Relaxed structures: TaCoNi2

The outermost plane of Co on both faces of a (100) film of TaCoNi2 was replaced by Mn, Fe or Ru. The film has 16 atoms in its cell. They relaxed, at the in-plane lattice that an earlier step gave it.

A (100) film of TaCoNi2, about 7 Å thick, relaxed in PBEsol:
16
Lattice="3.6225 0 0 0 7.2152 0 0 0 18.4338" pbc="T T F"
Ni 1.811 7.176 6.523
Ni 0 1.832 6.601
Ta 1.811 3.668 6.555
Co 0 5.35 6.597
Co 1.811 1.854 8.273
Ni 0 3.616 8.293
Ta 0 7.199 8.284
Ni 1.811 5.382 8.359
Ni 1.811 0.008 10.141
Ni 0 1.774 10.075
Ta 1.811 3.592 10.15
Co 0 5.461 10.161
Co 1.811 1.742 11.837
Ni 1.811 5.44 11.833
Ta 0 0.061 11.878
Ni 0 3.568 11.911

A (100) film of TaCoNi2, about 7 Å thick, relaxed in r2SCAN:
16
Lattice="3.6225 0 0 0 7.2152 0 0 0 18.4338" pbc="T T F"
Ta 1.811 3.673 6.542
Ni 1.811 7.171 6.504
Ni 0 1.829 6.581
Co 0 5.349 6.576
Co 1.811 1.849 8.264
Ni 0 3.618 8.287
Ta 0 7.201 8.281
Ni 1.811 5.385 8.357
Ni 1.811 0.011 10.147
Ni 0 1.778 10.077
Ta 1.811 3.593 10.153
Co 0 5.457 10.17
Ta 0 0.065 11.892
Co 1.811 1.742 11.858
Ni 0 3.563 11.93
Ni 1.811 5.437 11.853

A (100) film of TaCoNi2, about 7 Å thick, with Mn for the outermost Co, spin-polarized, relaxed in PBEsol:
16
Lattice="3.6225 0 0 0 7.2152 0 0 0 18.3878" pbc="T T F"
Mn 0 5.542 6.332
Ni 1.811 0.068 6.519
Ta 1.811 3.344 6.493
Ni 0 1.773 6.6
Ni 1.811 5.372 8.149
Ni 0 3.652 8.165
Ta 0 0.043 8.345
Co 1.811 1.852 8.38
Ta 1.811 3.651 10.043
Co 0 5.46 10.008
Ni 1.811 0.045 10.223
Ni 0 1.764 10.239
Ni 1.811 5.38 11.788
Ni 0 3.675 11.869
Ta 0 6.951 11.895
Mn 1.811 1.934 12.056

A (100) film of TaCoNi2, about 7 Å thick, with Mn for the outermost Co, spin-polarized, relaxed in r2SCAN:
16
Lattice="3.6225 0 0 0 7.2152 0 0 0 18.3878" pbc="T T F"
Mn 0 5.595 6.15
Ni 1.811 0.115 6.497
Ta 1.811 3.3 6.493
Ni 0 1.767 6.6
Ni 1.811 5.359 8.11
Ni 0 3.644 8.163
Ta 0 0.03 8.336
Co 1.811 1.835 8.406
Co 0 5.443 9.982
Ta 1.811 3.638 10.052
Ni 1.811 0.036 10.225
Ni 0 1.751 10.278
Ni 1.811 5.374 11.788
Ni 0 3.723 11.891
Ta 0 6.908 11.895
Mn 1.811 1.988 12.238

A (100) film of TaCoNi2, about 7 Å thick, with Fe for the outermost Co, spin-polarized, relaxed in PBEsol:
16
Lattice="3.6225 0 0 0 7.2152 0 0 0 18.3878" pbc="T T F"
Ta 1.811 3.53 6.512
Fe 0 5.422 6.517
Ni 1.811 7.207 6.505
Ni 0 1.803 6.57
Ni 0 3.621 8.235
Ta 0 0.024 8.29
Co 1.811 1.868 8.319
Ni 1.811 5.385 8.261
Ni 0 1.778 10.127
Ta 1.811 3.631 10.097
Co 0 5.475 10.069
Ni 1.811 0.014 10.153
Ni 1.811 5.411 11.818
Fe 1.811 1.815 11.871
Ni 0 3.6 11.883
Ta 0 7.138 11.876

A (100) film of TaCoNi2, about 7 Å thick, with Fe for the outermost Co, spin-polarized, relaxed in r2SCAN (doubtful):
16
Lattice="3.6225 0 0 0 7.2152 0 0 0 18.3878" pbc="T T F"
Fe 0 5.463 6.403
Ni 1.811 0.023 6.477
Ta 1.811 3.442 6.464
Ni 0 1.79 6.56
Ni 0 3.634 8.201
Ni 1.811 5.389 8.221
Ta 0 0.041 8.307
Co 1.811 1.862 8.336
Ta 1.811 3.649 10.081
Co 0 5.47 10.052
Ni 1.811 0.027 10.187
Ni 0 1.782 10.167
Ni 1.811 5.397 11.828
Ni 0 3.631 11.91
Ta 0 7.05 11.924
Fe 1.811 1.856 11.985

A (100) film of TaCoNi2, about 7 Å thick, with Ru for the outermost Co, relaxed in PBEsol:
16
Lattice="3.6225 0 0 0 7.2152 0 0 0 18.3878" pbc="T T F"
Ru 0 5.365 6.373
Ni 1.811 0.049 6.498
Ta 1.811 3.614 6.472
Ni 0 1.787 6.593
Co 1.811 1.85 8.282
Ni 0 3.612 8.261
Ni 1.811 5.383 8.306
Ta 0 7.201 8.29
Ni 1.811 0.004 10.127
Ni 0 1.775 10.081
Ta 1.811 3.593 10.098
Co 0 5.458 10.106
Ni 1.811 5.395 11.795
Ta 0 0.007 11.916
Ni 0 3.656 11.89
Ru 1.811 1.757 12.014

A (100) film of TaCoNi2, about 7 Å thick, with Ru for the outermost Co, relaxed in r2SCAN:
16
Lattice="3.6225 0 0 0 7.2152 0 0 0 18.3878" pbc="T T F"
Ru 0 5.358 6.341
Ni 1.811 0.052 6.481
Ta 1.811 3.613 6.457
Ni 0 1.781 6.58
Co 1.811 1.851 8.279
Ni 0 3.617 8.256
Ni 1.811 5.388 8.302
Ta 0 7.201 8.287
Ni 1.811 0.009 10.132
Ni 0 1.78 10.086
Ta 1.811 3.594 10.101
Co 0 5.459 10.109
Ni 1.811 5.389 11.808
Ta 0 0.005 11.931
Ni 0 3.659 11.907
Ru 1.811 1.751 12.047
